Relaxed structures: Sn4S5Te3

In Sn4S5Te3, every Sn atom was replaced by Ti, Ge or Hf. Each began in the structure of Sn4S5Te3, and the atoms and the lattice relaxed within its symmetry.

Ti4S5Te3 (P3m1), relaxed in rev-vdW-DF2 (VASP):
{"group": "P3m1", "cell": {"a": 3.503, "c": 24.884}, "sites": [["S", "1a", 0, 0, 0.2723], ["S", "1a", 0, 0, 0.5014], ["S", "1a", 0, 0, 0.7316], ["S", "1b", "1/3", "2/3", 0.6123], ["S", "1c", "2/3", "1/3", 0.3835], ["Te", "1a", 0, 0, 0.9993], ["Te", "1b", "1/3", "2/3", 0.148], ["Te", "1c", "2/3", "1/3", 0.8597], ["Ti", "1b", "1/3", "2/3", 0.3287], ["Ti", "1b", "1/3", "2/3", 0.7824], ["Ti", "1c", "2/3", "1/3", 0.0739], ["Ti", "1c", "2/3", "1/3", 0.5568]]}

Ge4S5Te3 (P3m1), relaxed in rev-vdW-DF2 (VASP):
{"group": "P3m1", "cell": {"a": 3.511, "c": 25.382}, "sites": [["Ge", "1b", "1/3", "2/3", 0.3308], ["Ge", "1b", "1/3", "2/3", 0.7768], ["Ge", "1c", "2/3", "1/3", 0.0747], ["Ge", "1c", "2/3", "1/3", 0.5549], ["S", "1a", 0, 0, 0.2755], ["S", "1a", 0, 0, 0.5006], ["S", "1a", 0, 0, 0.7244], ["S", "1b", "1/3", "2/3", 0.6094], ["S", "1c", "2/3", "1/3", 0.3847], ["Te", "1a", 0, 0, 0.9951], ["Te", "1b", "1/3", "2/3", 0.1535], ["Te", "1c", "2/3", "1/3", 0.8696]]}

Hf4S5Te3 (P3m1), relaxed in rev-vdW-DF2 (VASP):
{"group": "P3m1", "cell": {"a": 3.716, "c": 25.142}, "sites": [["Hf", "1b", "1/3", "2/3", 0.3276], ["Hf", "1b", "1/3", "2/3", 0.7859], ["Hf", "1c", "2/3", "1/3", 0.0705], ["Hf", "1c", "2/3", "1/3", 0.5583], ["S", "1a", 0, 0, 0.2712], ["S", "1a", 0, 0, 0.5025], ["S", "1a", 0, 0, 0.7332], ["S", "1b", "1/3", "2/3", 0.6143], ["S", "1c", "2/3", "1/3", 0.3832], ["Te", "1a", 0, 0, 0.9956], ["Te", "1b", "1/3", "2/3", 0.145], ["Te", "1c", "2/3", "1/3", 0.8627]]}

Ti4S5Te3 (P3m1), held on the lattice of Sn4S5Te3, relaxed in r2SCAN+D3(BJ) (VASP):
{"group": "P3m1", "cell": {"a": 3.819, "c": 24.956}, "sites": [["S", "1a", 0, 0, 0.2782], ["S", "1a", 0, 0, 0.5092], ["S", "1a", 0, 0, 0.7375], ["S", "1b", "1/3", "2/3", 0.6077], ["S", "1c", "2/3", "1/3", 0.3768], ["Te", "1a", 0, 0, 0.0055], ["Te", "1b", "1/3", "2/3", 0.1416], ["Te", "1c", "2/3", "1/3", 0.8529], ["Ti", "1b", "1/3", "2/3", 0.3282], ["Ti", "1b", "1/3", "2/3", 0.7805], ["Ti", "1c", "2/3", "1/3", 0.0738], ["Ti", "1c", "2/3", "1/3", 0.5581]]}

Ti4S5Te3 (P3m1), held on the lattice of Sn4S5Te3, relaxed in rev-vdW-DF2 (VASP):
{"group": "P3m1", "cell": {"a": 3.833, "c": 24.644}, "sites": [["S", "1a", 0, 0, 0.2769], ["S", "1a", 0, 0, 0.5084], ["S", "1a", 0, 0, 0.7379], ["S", "1b", "1/3", "2/3", 0.6081], ["S", "1c", "2/3", "1/3", 0.3768], ["Te", "1a", 0, 0, 0.0041], ["Te", "1b", "1/3", "2/3", 0.1429], ["Te", "1c", "2/3", "1/3", 0.855], ["Ti", "1b", "1/3", "2/3", 0.3277], ["Ti", "1b", "1/3", "2/3", 0.7807], ["Ti", "1c", "2/3", "1/3", 0.0738], ["Ti", "1c", "2/3", "1/3", 0.5578]]}
